Relaxed structures: ZrW2

In ZrW2, every Zr atom was replaced by Nb or Hf. Each began in the structure of ZrW2, and the atoms and the lattice relaxed within its symmetry.

ZrW2 (Fd-3m), relaxed in r2SCAN (VASP):
{"group": "Fd-3m", "origin": 2, "cell": {"a": 7.636}, "sites": [["W", "16c", 0, 0, 0], ["Zr", "8b", 0.125, 0.125, 0.625]]}

ZrW2 (Fd-3m), relaxed in optB88-vdW (Quantum ESPRESSO):
{"group": "Fd-3m", "origin": 2, "cell": {"a": 7.644}, "sites": [["W", "16c", 0, 0, 0], ["Zr", "8b", 0.125, 0.125, 0.625]]}

ZrW2 (Fd-3m), relaxed in SCAN (VASP):
{"group": "Fd-3m", "origin": 2, "cell": {"a": 7.585}, "sites": [["W", "16c", 0, 0, 0], ["Zr", "8b", 0.125, 0.125, 0.625]]}

NbW2 (Fd-3m), relaxed in SCAN (VASP):
{"group": "Fd-3m", "origin": 2, "cell": {"a": 7.437}, "sites": [["Nb", "8b", 0.125, 0.125, 0.625], ["W", "16c", 0, 0, 0]]}

HfW2 (Fd-3m), relaxed in optB88-vdW (Quantum ESPRESSO):
{"group": "Fd-3m", "origin": 2, "cell": {"a": 7.603}, "sites": [["Hf", "8b", 0.125, 0.125, 0.625], ["W", "16c", 0, 0, 0]]}

HfW2 (Fd-3m), relaxed in SCAN (VASP):
{"group": "Fd-3m", "origin": 2, "cell": {"a": 7.528}, "sites": [["Hf", "8b", 0.125, 0.125, 0.625], ["W", "16c", 0, 0, 0]]}

NbW2 (Fd-3m), held on the lattice of ZrW2, relaxed in r2SCAN (VASP):
{"group": "Fd-3m", "origin": 2, "cell": {"a": 7.636}, "sites": [["Nb", "8b", 0.125, 0.125, 0.625], ["W", "16c", 0, 0, 0]]}

NbW2 (Fd-3m), held on the lattice of ZrW2, relaxed in PBEsol (VASP):
{"group": "Fd-3m", "origin": 2, "cell": {"a": 7.583}, "sites": [["Nb", "8b", 0.125, 0.125, 0.625], ["W", "16c", 0, 0, 0]]}

NbW2 (Fd-3m), held on the lattice of ZrW2, relaxed in SCAN (VASP):
{"group": "Fd-3m", "origin": 2, "cell": {"a": 7.585}, "sites": [["Nb", "8b", 0.125, 0.125, 0.625], ["W", "16c", 0, 0, 0]]}
